Relaxed structures: InSb

In InSb, every Sb atom was replaced by N, P or As. Each began in the structure of InSb, and the atoms and the lattice relaxed within its symmetry.

InSb (Fm-3m), unstable to distortion according to a learned potential, relaxed in LDA (VASP):
{"group": "Fm-3m", "cell": {"a": 5.985}, "sites": [["In", "4a", 0, 0, 0], ["Sb", "4b", 0, 0, 0.5]]}

InSb (Fm-3m), unstable to distortion according to a learned potential, relaxed in TM (VASP):
{"group": "Fm-3m", "cell": {"a": 6.006}, "sites": [["In", "4a", 0, 0, 0], ["Sb", "4b", 0, 0, 0.5]]}

InSb (Fm-3m), unstable to distortion according to a learned potential, relaxed in HSE06 (VASP):
{"group": "Fm-3m", "cell": {"a": 6.071}, "sites": [["In", "4a", 0, 0, 0], ["Sb", "4b", 0, 0, 0.5]]}

InAs (Fm-3m), relaxed in TM (VASP):
{"group": "Fm-3m", "cell": {"a": 5.637}, "sites": [["As", "4b", 0, 0, 0.5], ["In", "4a", 0, 0, 0]]}

InAs (Fm-3m), held on the lattice of InSb, relaxed in r2SCAN (our DFT code):
{"group": "Fm-3m", "cell": {"a": 6.085}, "sites": [["As", "4b", 0, 0, 0.5], ["In", "4a", 0, 0, 0]]}

InAs (Fm-3m), held on the lattice of InSb, relaxed in LDA (VASP):
{"group": "Fm-3m", "cell": {"a": 5.985}, "sites": [["As", "4b", 0, 0, 0.5], ["In", "4a", 0, 0, 0]]}

InAs (Fm-3m), held on the lattice of InSb, relaxed in TM (VASP):
{"group": "Fm-3m", "cell": {"a": 6.005}, "sites": [["As", "4b", 0, 0, 0.5], ["In", "4a", 0, 0, 0]]}

InAs (Fm-3m), held on the lattice of InSb, relaxed in HSE06 (VASP):
{"group": "Fm-3m", "cell": {"a": 6.071}, "sites": [["As", "4b", 0, 0, 0.5], ["In", "4a", 0, 0, 0]]}
